Relaxed structures: Cd2HgTe3

In Cd2HgTe3, one Hg atom in 6 (site 1 of 2) was replaced by Ga or Bi. All runs used one cell of 36 atoms, in which the atoms and the lattice relaxed.

Cd2HgTe3 (Cm), relaxed in HSE06 (VASP):
{"group": "Cm", "cell": {"a": 17.171, "b": 4.637, "c": 11.05, "beta": 105.57}, "sites": [["Cd", "2a", 0.0558, 0, 0.6115], ["Cd", "2a", 0.1111, 0, 0.2227], ["Cd", "2a", 0.2224, 0.5, 0.9445], ["Cd", "2a", 0.4442, 0, 0.8885], ["Hg", "2a", 0.2781, 0.5, 0.555], ["Hg", "2a", 0.3889, 0, 0.2775], ["Te", "2a", 0.0139, 0.5, 0.1528], ["Te", "2a", 0.0692, 0.5, 0.7641], ["Te", "2a", 0.1806, 0, 0.4864], ["Te", "2a", 0.2358, 0, 0.0973], ["Te", "2a", 0.3471, 0.5, 0.8195], ["Te", "2a", 0.4028, 0.5, 0.4304]]}

Ga substituting for Hg (site 1 of 2) in Cd2HgTe3 (Cm), 1 in 6, relaxed in r2SCAN (our DFT code):
36
Lattice="2.9498 0 -10.6158 -8.5458 7.0053 -0.0083 8.5458 7.0053 0.0083" pbc="T T T"
Te -1.893 6.988 -9.589
Te 6.653 9.358 -9.58
Te 6.816 4.67 -9.522
Te 2.771 2.356 -9.01
Te 2.771 6.985 -9.01
Te 2.625 11.676 -8.927
Cd 4.23 4.67 -8.256
Cd -4.404 7.012 -8.241
Cd 4.142 9.334 -8.233
Hg 0.233 2.381 -7.675
Hg 0.233 6.959 -7.675
Ga 0.22 11.676 -7.62
Te 0.042 9.402 -6.153
Te 8.588 6.944 -6.145
Te 0.021 4.67 -6.028
Te 4.604 4.67 -5.456
Te -3.939 7.008 -5.453
Te 4.606 9.338 -5.445
Hg -2.507 4.67 -4.707
Hg 6.06 6.992 -4.733
Hg -2.486 9.354 -4.742
Cd 2.102 4.67 -4.111
Cd -6.463 6.989 -4.14
Cd 2.083 9.357 -4.132
Te 1.906 2.33 -2.52
Te 1.906 7.01 -2.52
Te 1.849 11.676 -2.504
Te -2.074 4.67 -1.894
Te 6.488 7.019 -1.907
Te -2.058 9.327 -1.916
Cd -0.607 2.346 -1.196
Cd -0.607 6.995 -1.196
Cd -0.667 11.676 -1.164
Cd -4.596 4.67 -0.596
Cd 3.981 7.034 -0.566
Cd -4.565 9.311 -0.574

Ga substituting for Hg (site 1 of 2) in Cd2HgTe3 (Cm), 1 in 6, relaxed in PBEsol (our DFT code):
36
Lattice="2.9099 0 -10.5163 -8.4574 6.928 -0.0158 8.4574 6.928 0.0158" pbc="T T T"
Te -1.881 6.911 -9.501
Te 6.576 9.255 -9.485
Te 6.726 4.619 -9.437
Te 2.731 2.329 -8.929
Te 2.731 6.909 -8.929
Te 2.599 11.547 -8.851
Cd 4.177 4.619 -8.179
Cd -4.368 6.932 -8.169
Cd 4.089 9.233 -8.153
Hg 0.222 2.354 -7.615
Hg 0.222 6.884 -7.615
Ga 0.205 11.547 -7.544
Te 8.496 6.887 -6.067
Te 0.038 9.278 -6.083
Te 0.02 4.619 -5.975
Te 4.554 4.619 -5.406
Te -3.903 6.93 -5.409
Te 4.554 9.235 -5.393
Hg -2.481 4.619 -4.667
Hg 5.996 6.916 -4.682
Hg -2.462 9.249 -4.698
Cd 2.078 4.619 -4.073
Cd -6.398 6.913 -4.102
Cd 2.059 9.252 -4.087
Te 1.887 2.306 -2.493
Te 1.887 6.931 -2.493
Te 1.83 11.547 -2.476
Te -2.054 4.619 -1.884
Te 6.418 6.942 -1.888
Te -2.04 9.223 -1.903
Cd -0.602 2.32 -1.187
Cd -0.602 6.918 -1.187
Cd -0.663 11.547 -1.152
Cd -4.549 4.619 -0.595
Cd 3.937 6.954 -0.556
Cd -4.52 9.211 -0.572

Ga substituting for Hg (site 1 of 2) in Cd2HgTe3 (Cm), 1 in 6, relaxed in HSE06 (VASP):
36
Lattice="2.9366 0 -10.6151 -8.5408 7.0025 -0.0176 8.5408 7.0025 0.0176" pbc="T T T"
Te -1.898 6.986 -9.591
Te 6.643 9.353 -9.573
Te 6.795 4.668 -9.514
Te 2.749 2.352 -9.006
Te 2.749 6.985 -9.006
Te 2.609 11.671 -8.924
Cd 4.207 4.668 -8.249
Cd -4.411 7.01 -8.245
Cd 4.13 9.329 -8.228
Hg 0.215 2.373 -7.679
Hg 0.215 6.963 -7.679
Ga 0.201 11.671 -7.618
Te 8.577 6.946 -6.13
Te 0.036 9.394 -6.148
Te 0.021 4.668 -6.041
Te 4.608 4.668 -5.452
Te -3.932 7.002 -5.458
Te 4.609 9.337 -5.441
Hg -2.494 4.668 -4.717
Hg 6.052 6.992 -4.726
Hg -2.489 9.347 -4.744
Cd 2.1 4.668 -4.116
Cd -6.456 6.987 -4.145
Cd 2.085 9.352 -4.128
Te 1.901 2.331 -2.517
Te 1.901 7.005 -2.517
Te 1.847 11.671 -2.5
Te -2.074 4.668 -1.909
Te 6.482 7.016 -1.909
Te -2.059 9.323 -1.927
Cd -0.612 2.345 -1.194
Cd -0.612 6.992 -1.194
Cd -0.67 11.671 -1.164
Cd -4.593 4.668 -0.601
Cd 3.976 7.029 -0.564
Cd -4.565 9.31 -0.582

Bi substituting for Hg (site 1 of 2) in Cd2HgTe3 (Cm), 1 in 6, relaxed in r2SCAN (our DFT code):
36
Lattice="2.9778 0 -10.6907 -8.6462 7.0321 -0.0137 8.6462 7.0321 0.0137" pbc="T T T"
Te 6.577 4.688 -9.788
Te -1.842 7.039 -9.689
Te 6.804 9.369 -9.676
Te 2.788 2.315 -9.078
Te 2.788 7.061 -9.078
Te 2.952 11.72 -9.106
Cd 4.117 4.688 -8.311
Cd -4.336 7.067 -8.331
Cd 4.31 9.341 -8.317
Hg 0.259 2.383 -7.744
Hg 0.259 6.993 -7.744
Bi 0.124 11.72 -7.659
Te 0.03 4.688 -6.095
Te 8.599 7.154 -5.964
Te -0.047 9.255 -5.978
Te 4.671 4.688 -5.523
Te -3.997 6.996 -5.513
Te 4.649 9.412 -5.499
Hg -2.489 4.688 -4.732
Hg -2.673 9.351 -4.651
Hg 5.973 7.057 -4.637
Cd 2.144 4.688 -4.186
Cd -6.499 7.022 -4.163
Cd 2.147 9.387 -4.149
Te 1.913 2.345 -2.564
Te 1.913 7.031 -2.564
Te 1.925 11.72 -2.543
Te -2.087 4.688 -1.903
Te 6.574 7.028 -1.86
Te -2.072 9.38 -1.873
Cd -0.604 2.359 -1.208
Cd -0.604 7.018 -1.208
Cd -0.591 11.72 -1.208
Cd -4.643 9.336 -0.652
Cd -4.637 4.688 -0.601
Cd 4.003 7.072 -0.638

Bi substituting for Hg (site 1 of 2) in Cd2HgTe3 (Cm), 1 in 6, relaxed in PBEsol (our DFT code):
36
Lattice="2.9312 0 -10.5813 -8.5465 6.961 -0.0235 8.5465 6.961 0.0235" pbc="T T T"
Te 6.484 4.641 -9.693
Te -1.838 6.965 -9.595
Te 6.708 9.277 -9.572
Te 2.741 2.295 -8.987
Te 2.741 6.986 -8.987
Te 2.903 11.602 -9.011
Cd 4.061 4.641 -8.219
Cd -4.307 7.001 -8.247
Cd 4.239 9.241 -8.223
Hg 0.236 2.362 -7.673
Hg 0.236 6.919 -7.673
Bi 0.115 11.602 -7.589
Te 0.028 4.641 -6.031
Te 8.5 7.098 -5.889
Te -0.047 9.144 -5.913
Te 4.62 4.641 -5.464
Te -3.951 6.928 -5.462
Te 4.595 9.314 -5.439
Hg -2.469 4.641 -4.689
Hg 5.918 6.983 -4.591
Hg -2.629 9.259 -4.615
Cd 2.119 4.641 -4.14
Cd -6.427 6.951 -4.124
Cd 2.12 9.292 -4.1
Te 1.891 2.323 -2.535
Te 1.891 6.958 -2.535
Te 1.896 11.602 -2.513
Te -2.067 4.641 -1.891
Te -2.047 9.282 -1.861
Te 6.499 6.961 -1.837
Cd -0.599 2.337 -1.196
Cd -0.599 6.944 -1.196
Cd -0.596 11.602 -1.195
Cd -4.59 4.641 -0.602
Cd 3.956 7.003 -0.626
Cd -4.59 9.239 -0.65

Bi substituting for Hg (site 1 of 2) in Cd2HgTe3 (Cm), 1 in 6, relaxed in HSE06 (VASP):
36
Lattice="2.9666 0 -10.6886 -8.6388 7.0304 -0.0207 8.6388 7.0304 0.0207" pbc="T T T"
Te 6.571 4.687 -9.78
Te -1.851 7.038 -9.684
Te 6.788 9.366 -9.664
Te 2.767 2.317 -9.072
Te 2.767 7.056 -9.072
Te 2.924 11.717 -9.098
Cd 4.109 4.687 -8.306
Cd -4.35 7.068 -8.329
Cd 4.289 9.337 -8.308
Hg 0.242 2.386 -7.744
Hg 0.242 6.988 -7.744
Bi 0.117 11.717 -7.663
Te 0.024 4.687 -6.096
Te 8.603 7.149 -5.966
Te -0.035 9.255 -5.987
Te 4.672 4.687 -5.517
Te -3.987 6.999 -5.512
Te 4.652 9.405 -5.491
Hg -2.493 4.687 -4.738
Hg 5.99 7.052 -4.652
Hg -2.649 9.352 -4.672
Cd 2.139 4.687 -4.183
Cd -6.489 7.021 -4.159
Cd 2.15 9.383 -4.138
Te 1.907 2.346 -2.557
Te 1.907 7.028 -2.557
Te 1.918 11.717 -2.536
Te -2.091 4.687 -1.916
Te 6.563 7.028 -1.872
Te -2.076 9.376 -1.892
Cd -0.614 2.357 -1.205
Cd -0.614 7.017 -1.205
Cd -0.604 11.717 -1.208
Cd -4.64 9.332 -0.655
Cd -4.636 4.687 -0.601
Cd 3.999 7.072 -0.634
